Relaxed structures: Sr2Ag6Sn

The outermost plane of Ag on both faces of a (10-10) film of Sr2Ag6Sn was replaced by Li, Cu or Au. The film has 18 atoms in its cell. They relaxed, at the in-plane lattice that an earlier step gave it.

A (10-10) film of Sr2Ag6Sn, about 10 Å thick (on the ordered crystal's own axes), relaxed in PBEsol:
18
Lattice="5.9538 0 0 0 6.5056 0 0 0 21.8017" pbc="T T F"
Sr 0 0.907 6.542
Ag 2.977 2.183 6.788
Ag 1.377 4.328 7.307
Ag 4.577 4.328 7.307
Sn 2.977 6.378 8.325
Ag 1.394 2.187 9.171
Ag 4.56 2.187 9.171
Sr 0 5.491 10.011
Ag 2.977 4.238 10.229
Ag 0 2.268 11.572
Sr 2.977 1.015 11.791
Ag 1.583 4.318 12.631
Ag 4.371 4.318 12.631
Sn 0 0.127 13.477
Ag 1.6 2.178 14.494
Ag 4.353 2.178 14.494
Ag 0 4.322 15.014
Sr 2.977 5.598 15.259

A (10-10) film of Sr2Ag6Sn, about 10 Å thick (on the ordered crystal's own axes), relaxed in r2SCAN:
18
Lattice="5.9538 0 0 0 6.5056 0 0 0 21.8017" pbc="T T F"
Sr 0 0.869 6.412
Ag 2.977 2.127 6.653
Ag 1.378 4.299 7.142
Ag 4.576 4.299 7.142
Sn 2.977 6.326 8.296
Ag 1.412 2.198 9.092
Ag 4.541 2.198 9.092
Sr 0 5.472 9.959
Ag 2.977 4.217 10.303
Ag 0 2.289 11.499
Sr 2.977 1.034 11.842
Ag 1.564 4.308 12.709
Ag 4.389 4.308 12.709
Sn 0 0.18 13.506
Ag 1.599 2.207 14.66
Ag 4.355 2.207 14.66
Ag 0 4.379 15.148
Sr 2.977 5.636 15.39

A (10-10) film of Sr2Ag6Sn, about 10 Å thick (on the ordered crystal's own axes), with Li for the outermost Ag, relaxed in PBEsol:
18
Lattice="5.9538 0 0 0 6.5056 0 0 0 21.7185" pbc="T T F"
Sr 0 0.862 6.631
Li 2.977 2.418 7.011
Ag 1.371 4.364 7.37
Ag 4.583 4.364 7.37
Sn 2.977 6.485 8.242
Ag 1.37 2.203 9.191
Ag 4.584 2.203 9.191
Ag 2.977 4.292 10.066
Sr 0 5.49 10.051
Sr 2.977 1.015 11.667
Ag 0 2.214 11.653
Ag 1.607 4.303 12.528
Ag 4.347 4.303 12.528
Sn 0 0.021 13.476
Ag 1.606 2.141 14.349
Ag 4.348 2.141 14.349
Li 0 4.087 14.708
Sr 2.977 5.643 15.087

A (10-10) film of Sr2Ag6Sn, about 10 Å thick (on the ordered crystal's own axes), with Li for the outermost Ag, relaxed in r2SCAN:
18
Lattice="5.9538 0 0 0 6.5056 0 0 0 21.7185" pbc="T T F"
Sr 0 0.811 6.498
Li 2.977 2.316 6.895
Ag 1.382 4.286 7.217
Ag 4.572 4.286 7.217
Sn 2.977 6.408 8.207
Ag 1.386 2.176 9.121
Ag 4.568 2.176 9.121
Sr 0 5.466 10.001
Ag 2.977 4.246 10.134
Ag 0 2.26 11.584
Sr 2.977 1.04 11.718
Ag 1.591 4.33 12.598
Ag 4.363 4.33 12.598
Sn 0 0.098 13.512
Ag 1.595 2.219 14.501
Ag 4.359 2.219 14.501
Li 0 4.189 14.824
Sr 2.977 5.694 15.221

A (10-10) film of Sr2Ag6Sn, about 10 Å thick (on the ordered crystal's own axes), with Cu for the outermost Ag, relaxed in PBEsol:
18
Lattice="5.9538 0 0 0 6.5056 0 0 0 21.7185" pbc="T T F"
Sr 0 1.843 6.754
Ag 1.373 4.944 7.096
Ag 4.581 4.944 7.096
Cu 2.977 3 7.603
Sn 2.977 0.538 8.132
Ag 1.379 2.439 9.677
Ag 4.574 2.439 9.677
Ag 2.977 4.705 9.654
Sr 0 5.799 9.81
Sr 2.977 0.707 11.909
Ag 1.598 4.067 12.042
Ag 4.356 4.067 12.042
Ag 0 1.8 12.065
Sn 0 5.967 13.587
Cu 0 3.505 14.115
Ag 1.604 1.562 14.623
Ag 4.35 1.562 14.623
Sr 2.977 4.663 14.965

A (10-10) film of Sr2Ag6Sn, about 10 Å thick (on the ordered crystal's own axes), with Cu for the outermost Ag, relaxed in r2SCAN:
18
Lattice="5.9538 0 0 0 6.5056 0 0 0 21.7185" pbc="T T F"
Sr 0 1.88 6.637
Ag 1.382 4.983 6.93
Ag 4.571 4.983 6.93
Cu 2.977 3.048 7.563
Sn 2.977 0.569 8.074
Ag 2.977 4.731 9.635
Ag 1.386 2.434 9.67
Ag 4.568 2.434 9.67
Sr 0 5.797 9.722
Sr 2.977 0.709 11.997
Ag 1.591 4.072 12.048
Ag 4.363 4.072 12.048
Ag 0 1.774 12.084
Sn 0 5.937 13.644
Cu 0 3.457 14.155
Ag 1.595 1.523 14.789
Ag 4.359 1.523 14.789
Sr 2.977 4.625 15.081

A (10-10) film of Sr2Ag6Sn, about 10 Å thick (on the ordered crystal's own axes), with Au for the outermost Ag, relaxed in PBEsol:
18
Lattice="5.9538 0 0 0 6.5056 0 0 0 21.7185" pbc="T T F"
Sr 0 1.008 6.456
Au 2.977 2.148 6.739
Ag 1.378 4.331 7.23
Ag 4.576 4.331 7.23
Sn 2.977 6.369 8.275
Ag 1.398 2.205 9.143
Ag 4.556 2.205 9.143
Sr 0 5.499 9.938
Ag 2.977 4.26 10.191
Ag 0 2.245 11.528
Sr 2.977 1.007 11.781
Ag 1.579 4.3 12.575
Ag 4.375 4.3 12.575
Sn 0 0.136 13.443
Ag 1.599 2.174 14.489
Ag 4.355 2.174 14.489
Au 0 4.358 14.979
Sr 2.977 5.497 15.262

A (10-10) film of Sr2Ag6Sn, about 10 Å thick (on the ordered crystal's own axes), with Au for the outermost Ag, relaxed in r2SCAN:
18
Lattice="5.9538 0 0 0 6.5056 0 0 0 21.7185" pbc="T T F"
Sr 0 0.954 6.325
Au 2.977 2.085 6.601
Ag 1.38 4.303 7.072
Ag 4.574 4.303 7.072
Sn 2.977 6.319 8.245
Ag 1.411 2.203 9.065
Ag 4.543 2.203 9.065
Sr 0 5.477 9.89
Ag 2.977 4.23 10.259
Ag 0 2.276 11.459
Sr 2.977 1.029 11.829
Ag 1.566 4.303 12.654
Ag 4.388 4.303 12.654
Sn 0 0.186 13.474
Ag 1.597 2.203 14.646
Ag 4.357 2.203 14.646
Au 0 4.421 15.118
Sr 2.977 5.552 15.393
